Relaxed structures: CuGaSn2O6

In CuGaSn2O6, one Ga atom in 4 was replaced by Hg or Pb. All runs used one cell of 40 atoms, in which the atoms and the lattice relaxed.

CuGaSn2O6 (R3), relaxed in r2SCAN (VASP):
{"group": "R3", "cell": {"a": 5.322, "c": 13.889}, "sites": [["Cu", "3a", 0, 0, 0.3918], ["Ga", "3a", 0, 0, 0.6422], ["O", "9b", 0.0035, 0.6478, 0.9091], ["O", "9b", 0.0288, 0.3016, 0.7455], ["Sn", "3a", 0, 0, 0.1503], ["Sn", "3a", 0, 0, 0.852]]}

Hg substituting for Ga in CuGaSn2O6 (R3), 1 in 4, relaxed in r2SCAN (VASP):
{"group": "R3", "cell": {"a": 10.749, "c": 13.94}, "sites": [["Cu", "3a", 0, 0, 0.4043], ["Cu", "9b", 0.0055, 0.4982, 0.3822], ["Ga", "9b", 0.0021, 0.4995, 0.6397], ["Hg", "3a", 0, 0, 0.6106], ["O", "9b", 0.0041, 0.1735, 0.9064], ["O", "9b", 0.0089, 0.6682, 0.5807], ["O", "9b", 0.0128, 0.2085, 0.5844], ["O", "9b", 0.0239, 0.8427, 0.0792], ["O", "9b", 0.0358, 0.3451, 0.0763], ["O", "9b", 0.1548, 0.6795, 0.0888], ["O", "9b", 0.1608, 0.1462, 0.7496], ["O", "9b", 0.1632, 0.0134, 0.2409], ["Sn", "3a", 0, 0, 0.1483], ["Sn", "3a", 0, 0, 0.8412], ["Sn", "9b", 0.0079, 0.5064, 0.852], ["Sn", "9b", 0.1635, 0.3361, 0.4849]]}

Hg substituting for Ga in CuGaSn2O6 (R3), 1 in 4, relaxed in PBEsol (VASP):
{"group": "R3", "cell": {"a": 10.752, "c": 13.897}, "sites": [["Cu", "3a", 0, 0, 0.4066], ["Cu", "9b", 0.0037, 0.4979, 0.3795], ["Ga", "9b", 0.0025, 0.4997, 0.6391], ["Hg", "3a", 0, 0, 0.609], ["O", "9b", 0.0027, 0.1725, 0.9073], ["O", "9b", 0.0097, 0.6694, 0.5817], ["O", "9b", 0.0147, 0.2098, 0.5862], ["O", "9b", 0.0223, 0.8405, 0.0791], ["O", "9b", 0.0335, 0.3425, 0.0764], ["O", "9b", 0.1572, 0.6807, 0.0882], ["O", "9b", 0.1601, 0.1485, 0.7485], ["O", "9b", 0.1626, 0.0132, 0.2423], ["Sn", "3a", 0, 0, 0.1481], ["Sn", "3a", 0, 0, 0.8406], ["Sn", "9b", 0.0075, 0.5058, 0.853], ["Sn", "9b", 0.1641, 0.3363, 0.4839]]}

Pb substituting for Ga in CuGaSn2O6 (R3), 1 in 4, relaxed in r2SCAN (VASP):
{"group": "R3", "cell": {"a": 10.789, "c": 14.06}, "sites": [["Cu", "3a", 0, 0, 0.3961], ["Cu", "9b", 0.0032, 0.4971, 0.3847], ["Ga", "9b", 0.0019, 0.4974, 0.6379], ["O", "9b", 0.0002, 0.6748, 0.9139], ["O", "9b", 0.0046, 0.173, 0.9066], ["O", "9b", 0.0102, 0.2163, 0.583], ["O", "9b", 0.0238, 0.8433, 0.0785], ["O", "9b", 0.0372, 0.3449, 0.0748], ["O", "9b", 0.1551, 0.6773, 0.0912], ["O", "9b", 0.1595, 0.1449, 0.7518], ["O", "9b", 0.1619, 0.0136, 0.2399], ["Pb", "3a", 0, 0, 0.6178], ["Sn", "3a", 0, 0, 0.1476], ["Sn", "3a", 0, 0, 0.8459], ["Sn", "9b", 0.0097, 0.5082, 0.8501], ["Sn", "9b", 0.1619, 0.3364, 0.4852]]}

Pb substituting for Ga in CuGaSn2O6 (R3), 1 in 4, relaxed in PBEsol (VASP):
{"group": "R3", "cell": {"a": 10.788, "c": 14.017}, "sites": [["Cu", "3a", 0, 0, 0.4006], ["Cu", "9b", 0.0025, 0.4966, 0.3831], ["Ga", "9b", 0.001, 0.4984, 0.6377], ["O", "9b", 0.0037, 0.173, 0.9078], ["O", "9b", 0.0086, 0.6685, 0.581], ["O", "9b", 0.0119, 0.2161, 0.5841], ["O", "9b", 0.0223, 0.8411, 0.078], ["O", "9b", 0.035, 0.3432, 0.0749], ["O", "9b", 0.157, 0.6789, 0.0894], ["O", "9b", 0.1583, 0.147, 0.751], ["O", "9b", 0.1615, 0.0137, 0.2407], ["Pb", "3a", 0, 0, 0.6179], ["Sn", "3a", 0, 0, 0.147], ["Sn", "3a", 0, 0, 0.8467], ["Sn", "9b", 0.0096, 0.5073, 0.8505], ["Sn", "9b", 0.1629, 0.3366, 0.4844]]}
